Relaxed structures: Gd2CuO4

In Gd2CuO4, every Gd atom was replaced by La, Pr or Nd. Each began in the structure of Gd2CuO4, and the atoms and the lattice relaxed within its symmetry.

Gd2CuO4 (I4/mmm), spin-polarized, unstable to distortion according to a learned potential, relaxed in LDA (VASP):
{"group": "I4/mmm", "cell": {"a": 3.819, "c": 11.662}, "sites": [["Cu", "2a", 0, 0, 0], ["Gd", "4e", 0, 0, 0.3507], ["O", "4c", 0, 0.5, 0], ["O", "4d", 0, 0.5, 0.25]]}

La2CuO4 (I4/mmm), relaxed in LDA (VASP):
{"group": "I4/mmm", "cell": {"a": 3.924, "c": 12.409}, "sites": [["Cu", "2a", 0, 0, 0], ["La", "4e", 0, 0, 0.3524], ["O", "4c", 0, 0.5, 0], ["O", "4d", 0, 0.5, 0.25]]}

Pr2CuO4 (I4/mmm), spin-polarized, relaxed in LDA (VASP):
{"group": "I4/mmm", "cell": {"a": 3.87, "c": 11.599}, "sites": [["Cu", "2a", 0, 0, 0], ["O", "4c", 0, 0.5, 0], ["O", "4d", 0, 0.5, 0.25], ["Pr", "4e", 0, 0, 0.3557]]}

Nd2CuO4 (I4/mmm), spin-polarized, relaxed in LDA (VASP):
{"group": "I4/mmm", "cell": {"a": 3.855, "c": 11.6}, "sites": [["Cu", "2a", 0, 0, 0], ["Nd", "4e", 0, 0, 0.3548], ["O", "4c", 0, 0.5, 0], ["O", "4d", 0, 0.5, 0.25]]}

Nd2CuO4 (I4/mmm), held on the lattice of Gd2CuO4, spin-polarized, relaxed in LDA (VASP):
{"group": "I4/mmm", "cell": {"a": 3.819, "c": 11.661}, "sites": [["Cu", "2a", 0, 0, 0], ["Nd", "4e", 0, 0, 0.3551], ["O", "4c", 0, 0.5, 0], ["O", "4d", 0, 0.5, 0.25]]}
